Relaxed structures: PtAl

In PtAl, one Pt atom in 16 was replaced by Ga, Sn or Ir. All runs used one cell of 32 atoms, in which the atoms and the lattice relaxed.

Ga substituting for Pt in PtAl (P213), 1 in 16, relaxed in r2SCAN:
{"group": "R3", "cell": {"a": 13.823, "c": 8.496}, "sites": [["Al", "3a", 0, 0, 0.9144], ["Al", "9b", 0.0491, 0.3508, 0.6967], ["Al", "9b", 0.0552, 0.8486, 0.7049], ["Al", "9b", 0.1409, 0.1196, 0.3532], ["Al", "9b", 0.1467, 0.6976, 0.6968], ["Al", "9b", 0.1673, 0.3351, 0.2407], ["Ga", "3a", 0, 0, 0.5976], ["Pt", "9b", 0.0003, 0.4966, 0.5944], ["Pt", "9b", 0.022, 0.1384, 0.1354], ["Pt", "9b", 0.0226, 0.6374, 0.1378], ["Pt", "9b", 0.0325, 0.2121, 0.4719], ["Pt", "9b", 0.1929, 0.0532, 0.7975]]}

Ga substituting for Pt in PtAl (P213), 1 in 16, relaxed in PBEsol:
{"group": "R3", "cell": {"a": 13.799, "c": 8.474}, "sites": [["Al", "3a", 0, 0, 0.9141], ["Al", "9b", 0.0493, 0.3509, 0.6965], ["Al", "9b", 0.0548, 0.8488, 0.7048], ["Al", "9b", 0.1406, 0.1194, 0.3537], ["Al", "9b", 0.1466, 0.6976, 0.697], ["Al", "9b", 0.1674, 0.3353, 0.2407], ["Ga", "3a", 0, 0, 0.5973], ["Pt", "9b", 0.0004, 0.4968, 0.5952], ["Pt", "9b", 0.0214, 0.1382, 0.1352], ["Pt", "9b", 0.0221, 0.637, 0.1376], ["Pt", "9b", 0.0327, 0.2124, 0.4714], ["Pt", "9b", 0.1926, 0.4733, 0.4642]]}

Ga substituting for Pt in PtAl (P213), 1 in 16, relaxed in HSE06:
{"group": "R3", "cell": {"a": 13.805, "c": 8.49}, "sites": [["Al", "3a", 0, 0, 0.9149], ["Al", "9b", 0.0492, 0.3509, 0.6968], ["Al", "9b", 0.0554, 0.8485, 0.7053], ["Al", "9b", 0.1412, 0.1199, 0.3525], ["Al", "9b", 0.1467, 0.6974, 0.6964], ["Al", "9b", 0.1674, 0.3352, 0.2409], ["Ga", "3a", 0, 0, 0.598], ["Pt", "9b", 0.0004, 0.4965, 0.5964], ["Pt", "9b", 0.0207, 0.138, 0.1349], ["Pt", "9b", 0.0214, 0.6369, 0.1374], ["Pt", "9b", 0.0333, 0.2111, 0.4717], ["Pt", "9b", 0.1925, 0.4731, 0.4634]]}

Sn substituting for Pt in PtAl (P213), 1 in 16, relaxed in r2SCAN:
{"group": "R3", "cell": {"a": 13.913, "c": 8.525}, "sites": [["Al", "3a", 0, 0, 0.9249], ["Al", "9b", 0.0477, 0.349, 0.6969], ["Al", "9b", 0.0579, 0.8454, 0.7066], ["Al", "9b", 0.1445, 0.1238, 0.3453], ["Al", "9b", 0.1463, 0.696, 0.6961], ["Al", "9b", 0.168, 0.3369, 0.2413], ["Pt", "9b", 0.0002, 0.4949, 0.5941], ["Pt", "9b", 0.0228, 0.1414, 0.1363], ["Pt", "9b", 0.0237, 0.6386, 0.1377], ["Pt", "9b", 0.0327, 0.2139, 0.4716], ["Pt", "9b", 0.1921, 0.055, 0.8002], ["Sn", "3a", 0, 0, 0.5972]]}

Sn substituting for Pt in PtAl (P213), 1 in 16, relaxed in PBEsol:
{"group": "R3", "cell": {"a": 13.887, "c": 8.5}, "sites": [["Al", "3a", 0, 0, 0.0753], ["Al", "9b", 0.004, 0.5015, 0.0921], ["Al", "9b", 0.0158, 0.3814, 0.6369], ["Al", "9b", 0.0206, 0.8767, 0.6541], ["Al", "9b", 0.0294, 0.8129, 0.9703], ["Al", "9b", 0.1791, 0.7243, 0.9601], ["Pt", "9b", 0.0516, 0.6952, 0.1958], ["Pt", "9b", 0.0543, 0.1927, 0.1997], ["Pt", "9b", 0.1414, 0.0222, 0.864], ["Pt", "9b", 0.1522, 0.4523, 0.1961], ["Pt", "9b", 0.1617, 0.3335, 0.7383], ["Sn", "3a", 0, 0, 0.4025]]}

Sn substituting for Pt in PtAl (P213), 1 in 16, relaxed in HSE06:
{"group": "R3", "cell": {"a": 13.896, "c": 8.51}, "sites": [["Al", "3a", 0, 0, 0.9253], ["Al", "9b", 0.0479, 0.3491, 0.6969], ["Al", "9b", 0.0582, 0.8454, 0.7068], ["Al", "9b", 0.1443, 0.1237, 0.3453], ["Al", "9b", 0.1464, 0.6957, 0.6956], ["Al", "9b", 0.168, 0.3371, 0.2413], ["Pt", "9b", 0.0001, 0.4947, 0.5962], ["Pt", "9b", 0.0214, 0.1409, 0.136], ["Pt", "9b", 0.0225, 0.6382, 0.1371], ["Pt", "9b", 0.0337, 0.2133, 0.4711], ["Pt", "9b", 0.1927, 0.0544, 0.7991], ["Sn", "3a", 0, 0, 0.5987]]}

Ir substituting for Pt in PtAl (P213), 1 in 16, relaxed in r2SCAN:
{"group": "R3", "cell": {"a": 13.797, "c": 8.435}, "sites": [["Al", "3a", 0, 0, 0.0947], ["Al", "9b", 0.0208, 0.887, 0.631], ["Al", "9b", 0.0214, 0.386, 0.6346], ["Al", "9b", 0.0317, 0.813, 0.9689], ["Al", "9b", 0.1665, 0.8327, 0.4285], ["Al", "9b", 0.1881, 0.7181, 0.9708], ["Ir", "3a", 0, 0, 0.3995], ["Pt", "9b", 0.0002, 0.5004, 0.405], ["Pt", "9b", 0.0509, 0.6985, 0.1998], ["Pt", "9b", 0.0521, 0.1997, 0.2001], ["Pt", "9b", 0.1345, 0.0198, 0.865], ["Pt", "9b", 0.1465, 0.4476, 0.1982]]}

Ir substituting for Pt in PtAl (P213), 1 in 16, relaxed in PBEsol:
{"group": "R3", "cell": {"a": 13.769, "c": 8.419}, "sites": [["Al", "3a", 0, 0, 0.9052], ["Al", "9b", 0.0006, 0.5006, 0.9048], ["Al", "9b", 0.0515, 0.8547, 0.6961], ["Al", "9b", 0.0526, 0.3547, 0.6987], ["Al", "9b", 0.1338, 0.1131, 0.3688], ["Al", "9b", 0.1463, 0.6984, 0.6978], ["Ir", "3a", 0, 0, 0.6009], ["Pt", "9b", 0.0186, 0.6346, 0.1333], ["Pt", "9b", 0.0193, 0.1342, 0.1348], ["Pt", "9b", 0.0325, 0.2188, 0.4682], ["Pt", "9b", 0.1664, 0.8329, 0.9291], ["Pt", "9b", 0.1853, 0.4667, 0.4663]]}

Ir substituting for Pt in PtAl (P213), 1 in 16, relaxed in HSE06:
{"group": "R3", "cell": {"a": 13.779, "c": 8.421}, "sites": [["Al", "3a", 0, 0, 0.0948], ["Al", "9b", 0.0211, 0.8871, 0.6309], ["Al", "9b", 0.0216, 0.3861, 0.6346], ["Al", "9b", 0.0316, 0.8127, 0.9689], ["Al", "9b", 0.1665, 0.8326, 0.4282], ["Al", "9b", 0.1884, 0.7181, 0.9708], ["Ir", "3a", 0, 0, 0.3978], ["Pt", "9b", 0.0002, 0.5004, 0.4027], ["Pt", "9b", 0.0501, 0.6992, 0.2006], ["Pt", "9b", 0.0514, 0.2004, 0.2011], ["Pt", "9b", 0.1336, 0.0182, 0.8658], ["Pt", "9b", 0.148, 0.4483, 0.199]]}
